Computed properties of Ni2PdSn (F-43m)

Ni2PdSn was modelled from Ni2CuSn (F-43m; itself made from Ni3Sn by substitution) by replacing Cu by Pd.

Method
Structure relaxed by PBE in the program VASP. Relaxed separately: the machine-learned potential MACE-MPA-0.

Computing times, on virtual CPUs of a shared server
Method | k-points | One run
PBE (VASP) | 11×11×11 | 36 s on 1 CPU
MACE-MPA-0 | n/a | under 1 s on 1 CPU
One run is the wall time to compute the 4-atom cell from scratch, at fixed geometry with those k-points, plus any analysis of its bands, orbitals and charges, which differs between methods.

A machine-learned potential finds that this structure, once disturbed, distorts and gains at least 46 meV per atom. The density of states is a broadened average over interpolated bands, and can be 20% or more from the value at the Fermi level itself. The properties listed below are for a state with no moment on Ni. The Fermi velocity is from interpolated bands, which at times puts it 10 to 20% too low.

Structure
The crystal is cubic (F-43m). Its primitive cell in fractional coordinates:
a, b, c = 4.336, 4.336, 4.336 Å; α, β, γ = 60°, 60°, 60°
Ni 0.5 0.5 0.5
Ni 0.75 0.75 0.75
Pd 0.25 0.25 0.25
Sn 0 0 0

Stability
At 0 K, local-orbital WC in the program SIESTA finds no imaginary vibration at the zone centre, though MACE-MPA-0 finds it unstable against strain.

Properties
Property | PBE | MACE-MPA-0
Formation energy (eV/atom) | −0.188 | −0.192
Volume per atom (Å³) | 14.41 | 14.31
Density of states at E_F (states/eV per atom) | 0.68 | n/a
Highest phonon at Γ (cm⁻¹) | n/a | 187
Mean Fermi velocity (10⁵ m/s) | 5.0 | n/a

It has no band gap in PBE, and the states at the Fermi level are mainly Ni d.